Relaxed structures: Cr2S3Se

Hydrostatic pressure was applied to Cr2S3Se. The atoms and the lattice relaxed at each pressure.

Cr2S3Se (P3m1), relaxed in LDA+U (VASP):
{"group": "P3m1", "cell": {"a": 3.026, "c": 12.24}, "sites": [["Cr", "1a", 0, 0, 0.0059], ["Cr", "1a", 0, 0, 0.489], ["S", "1b", "1/3", "2/3", 0.3723], ["S", "1c", "2/3", "1/3", 0.1243], ["S", "1c", "2/3", "1/3", 0.8876], ["Se", "1b", "1/3", "2/3", 0.621]]}

Cr2S3Se (P3m1), relaxed in LDA (CP2K):
{"group": "P3m1", "cell": {"a": 3.022, "c": 12.15}, "sites": [["Cr", "1a", 0, 0, 0.0067], ["Cr", "1a", 0, 0, 0.488], ["S", "1b", "1/3", "2/3", 0.3714], ["S", "1c", "2/3", "1/3", 0.1253], ["S", "1c", "2/3", "1/3", 0.8883], ["Se", "1b", "1/3", "2/3", 0.6206]]}

Cr2S3Se (P3m1), at 2 GPa, relaxed in r2SCAN+D3(BJ) (our DFT code):
{"group": "P3m1", "cell": {"a": 3.057, "c": 11.983}, "sites": [["Cr", "1a", 0, 0, 0.0048], ["Cr", "1a", 0, 0, 0.49], ["S", "1b", "1/3", "2/3", 0.3715], ["S", "1c", "2/3", "1/3", 0.1252], ["S", "1c", "2/3", "1/3", 0.8845], ["Se", "1b", "1/3", "2/3", 0.624]]}

Cr2S3Se (P3m1), at 2 GPa, relaxed in rVV10 (our DFT code):
{"group": "P3m1", "cell": {"a": 3.109, "c": 12.027}, "sites": [["Cr", "1a", 0, 0, 0.0049], ["Cr", "1a", 0, 0, 0.4895], ["S", "1b", "1/3", "2/3", 0.3698], ["S", "1c", "2/3", "1/3", 0.1268], ["S", "1c", "2/3", "1/3", 0.8833], ["Se", "1b", "1/3", "2/3", 0.6258]]}

Cr2S3Se (P3m1), at 2 GPa, relaxed in LDA+U (VASP):
{"group": "P3m1", "cell": {"a": 3.016, "c": 11.76}, "sites": [["Cr", "1a", 0, 0, 0.006], ["Cr", "1a", 0, 0, 0.4886], ["S", "1b", "1/3", "2/3", 0.3675], ["S", "1c", "2/3", "1/3", 0.1291], ["S", "1c", "2/3", "1/3", 0.8831], ["Se", "1b", "1/3", "2/3", 0.6259]]}

Cr2S3Se (P3m1), at 4 GPa, relaxed in r2SCAN+D3(BJ) (our DFT code):
{"group": "P3m1", "cell": {"a": 3.044, "c": 11.715}, "sites": [["Cr", "1a", 0, 0, 0.0049], ["Cr", "1a", 0, 0, 0.4898], ["S", "1b", "1/3", "2/3", 0.3687], ["S", "1c", "2/3", "1/3", 0.1279], ["S", "1c", "2/3", "1/3", 0.882], ["Se", "1b", "1/3", "2/3", 0.6267]]}

Cr2S3Se (P3m1), at 4 GPa, relaxed in rVV10 (our DFT code):
{"group": "P3m1", "cell": {"a": 3.096, "c": 11.763}, "sites": [["Cr", "1a", 0, 0, 0.0052], ["Cr", "1a", 0, 0, 0.4891], ["S", "1b", "1/3", "2/3", 0.367], ["S", "1c", "2/3", "1/3", 0.1294], ["S", "1c", "2/3", "1/3", 0.881], ["Se", "1b", "1/3", "2/3", 0.6284]]}

Cr2S3Se (P3m1), at 4 GPa, relaxed in LDA+U (VASP):
{"group": "P3m1", "cell": {"a": 3.011, "c": 11.407}, "sites": [["Cr", "1a", 0, 0, 0.0072], ["Cr", "1a", 0, 0, 0.4873], ["S", "1b", "1/3", "2/3", 0.3629], ["S", "1c", "2/3", "1/3", 0.1334], ["S", "1c", "2/3", "1/3", 0.8808], ["Se", "1b", "1/3", "2/3", 0.6286]]}

Cr2S3Se (P3m1), at 6 GPa, relaxed in r2SCAN+D3(BJ) (our DFT code):
{"group": "P3m1", "cell": {"a": 3.033, "c": 11.499}, "sites": [["Cr", "1a", 0, 0, 0.0053], ["Cr", "1a", 0, 0, 0.4893], ["S", "1b", "1/3", "2/3", 0.3662], ["S", "1c", "2/3", "1/3", 0.1303], ["S", "1c", "2/3", "1/3", 0.8803], ["Se", "1b", "1/3", "2/3", 0.6287]]}

Cr2S3Se (P3m1), at 6 GPa, relaxed in rVV10 (our DFT code):
{"group": "P3m1", "cell": {"a": 3.086, "c": 11.535}, "sites": [["Cr", "1a", 0, 0, 0.0057], ["Cr", "1a", 0, 0, 0.4884], ["S", "1b", "1/3", "2/3", 0.3644], ["S", "1c", "2/3", "1/3", 0.1319], ["S", "1c", "2/3", "1/3", 0.8795], ["Se", "1b", "1/3", "2/3", 0.6302]]}

Cr2S3Se (P3m1), at 6 GPa, relaxed in LDA+U (VASP):
{"group": "P3m1", "cell": {"a": 3.004, "c": 11.155}, "sites": [["Cr", "1a", 0, 0, 0.0078], ["Cr", "1a", 0, 0, 0.4865], ["S", "1b", "1/3", "2/3", 0.3598], ["S", "1c", "2/3", "1/3", 0.1364], ["S", "1c", "2/3", "1/3", 0.8788], ["Se", "1b", "1/3", "2/3", 0.6308]]}

Cr2S3Se (P3m1), at 8 GPa, relaxed in r2SCAN+D3(BJ) (our DFT code):
{"group": "P3m1", "cell": {"a": 3.026, "c": 11.285}, "sites": [["Cr", "1a", 0, 0, 0.0061], ["Cr", "1a", 0, 0, 0.4884], ["S", "1b", "1/3", "2/3", 0.3635], ["S", "1c", "2/3", "1/3", 0.1329], ["S", "1c", "2/3", "1/3", 0.8791], ["Se", "1b", "1/3", "2/3", 0.6302]]}

Cr2S3Se (P3m1), at 8 GPa, relaxed in rVV10 (our DFT code):
{"group": "P3m1", "cell": {"a": 3.073, "c": 11.373}, "sites": [["Cr", "1a", 0, 0, 0.0058], ["Cr", "1a", 0, 0, 0.4882], ["S", "1b", "1/3", "2/3", 0.3626], ["S", "1c", "2/3", "1/3", 0.1336], ["S", "1c", "2/3", "1/3", 0.878], ["Se", "1b", "1/3", "2/3", 0.6318]]}

Cr2S3Se (P3m1), at 8 GPa, relaxed in LDA+U (VASP):
{"group": "P3m1", "cell": {"a": 2.997, "c": 10.966}, "sites": [["Cr", "1a", 0, 0, 0.0081], ["Cr", "1a", 0, 0, 0.486], ["S", "1b", "1/3", "2/3", 0.3574], ["S", "1c", "2/3", "1/3", 0.1387], ["S", "1c", "2/3", "1/3", 0.8772], ["Se", "1b", "1/3", "2/3", 0.6325]]}

Cr2S3Se (P3m1), at 8 GPa, relaxed in LDA (CP2K):
{"group": "P3m1", "cell": {"a": 2.99, "c": 10.991}, "sites": [["Cr", "1a", 0, 0, 0.0078], ["Cr", "1a", 0, 0, 0.4861], ["S", "1b", "1/3", "2/3", 0.3587], ["S", "1c", "2/3", "1/3", 0.1375], ["S", "1c", "2/3", "1/3", 0.878], ["Se", "1b", "1/3", "2/3", 0.6319]]}
